Relaxed structures: Rb2KInF6

In Rb2KInF6, one In atom in 4 was replaced by Si or Ge. All runs used one cell of 40 atoms, in which the atoms and the lattice relaxed.

Rb2KInF6 (I4/m), relaxed in r2SCAN:
{"group": "I4/m", "cell": {"a": 6.35, "c": 9.262}, "sites": [["F", "4e", 0, 0, 0.2748], ["F", "8h", 0.1604, 0.2852, 0.5], ["In", "2b", 0, 0, 0.5], ["K", "2a", 0, 0, 0], ["Rb", "4d", 0, 0.5, 0.25]]}

Si substituting for In in Rb2KInF6 (I4/m), 1 in 4, relaxed in r2SCAN:
{"group": "I4/m", "cell": {"a": 8.979, "c": 18.421}, "sites": [["F", "4e", 0, 0, 0.1164], ["F", "4e", 0, 0, 0.4072], ["F", "8g", 0, 0.5, 0.1357], ["F", "8h", 0.0345, 0.1867, 0.5], ["F", "8h", 0.0678, 0.2271, 0], ["F", "16i", 0.0604, 0.7257, 0.2523], ["In", "2a", 0, 0, 0], ["In", "4d", 0, 0.5, 0.25], ["K", "4c", 0, 0.5, 0], ["K", "4e", 0, 0, 0.2576], ["Rb", "16i", 0.2427, 0.7559, 0.127], ["Si", "2b", 0, 0, 0.5]]}

Si substituting for In in Rb2KInF6 (I4/m), 1 in 4, relaxed in PBEsol:
{"group": "I4/m", "cell": {"a": 8.982, "c": 18.402}, "sites": [["F", "4e", 0, 0, 0.1167], ["F", "4e", 0, 0, 0.4067], ["F", "8g", 0, 0.5, 0.1351], ["F", "8h", 0.0419, 0.1861, 0.5], ["F", "8h", 0.0691, 0.2272, 0], ["F", "16i", 0.0627, 0.7263, 0.2521], ["In", "2a", 0, 0, 0], ["In", "4d", 0, 0.5, 0.25], ["K", "4c", 0, 0.5, 0], ["K", "4e", 0, 0, 0.2576], ["Rb", "16i", 0.2413, 0.2428, 0.1276], ["Si", "2b", 0, 0, 0.5]]}

Ge substituting for In in Rb2KInF6 (I4/m), 1 in 4, spin-polarized, relaxed in r2SCAN:
{"group": "I4/m", "cell": {"a": 8.957, "c": 18.442}, "sites": [["F", "4e", 0, 0, 0.1128], ["F", "4e", 0, 0, 0.3911], ["F", "8g", 0, 0.5, 0.137], ["F", "8h", 0.0458, 0.2172, 0.5], ["F", "8h", 0.0632, 0.2233, 0], ["F", "16i", 0.064, 0.7229, 0.2503], ["Ge", "2b", 0, 0, 0.5], ["In", "2a", 0, 0, 0], ["In", "4d", 0, 0.5, 0.25], ["K", "4c", 0, 0.5, 0], ["K", "4e", 0, 0, 0.2504], ["Rb", "16i", 0.2464, 0.2472, 0.3762]]}

Ge substituting for In in Rb2KInF6 (I4/m), 1 in 4, spin-polarized, relaxed in PBEsol:
{"group": "I4/m", "cell": {"a": 8.954, "c": 18.427}, "sites": [["F", "4e", 0, 0, 0.1131], ["F", "4e", 0, 0, 0.3908], ["F", "8g", 0, 0.5, 0.1366], ["F", "8h", 0.0511, 0.217, 0.5], ["F", "8h", 0.0667, 0.2232, 0], ["F", "16i", 0.0661, 0.723, 0.2502], ["Ge", "2b", 0, 0, 0.5], ["In", "2a", 0, 0, 0], ["In", "4d", 0, 0.5, 0.25], ["K", "4c", 0, 0.5, 0], ["K", "4e", 0, 0, 0.2502], ["Rb", "16i", 0.247, 0.2471, 0.376]]}

Ge substituting for In in Rb2KInF6 (I4/m), 1 in 4, spin-polarized, relaxed in r2SCAN+rVV10:
{"group": "I4/m", "cell": {"a": 8.877, "c": 18.353}, "sites": [["F", "4e", 0, 0, 0.1132], ["F", "4e", 0, 0, 0.3907], ["F", "8g", 0, 0.5, 0.1366], ["F", "8h", 0.0463, 0.2183, 0.5], ["F", "8h", 0.065, 0.2243, 0], ["F", "16i", 0.0658, 0.7239, 0.2503], ["Ge", "2b", 0, 0, 0.5], ["In", "2a", 0, 0, 0], ["In", "4d", 0, 0.5, 0.25], ["K", "4c", 0, 0.5, 0], ["K", "4e", 0, 0, 0.2506], ["Rb", "16i", 0.246, 0.2475, 0.3763]]}
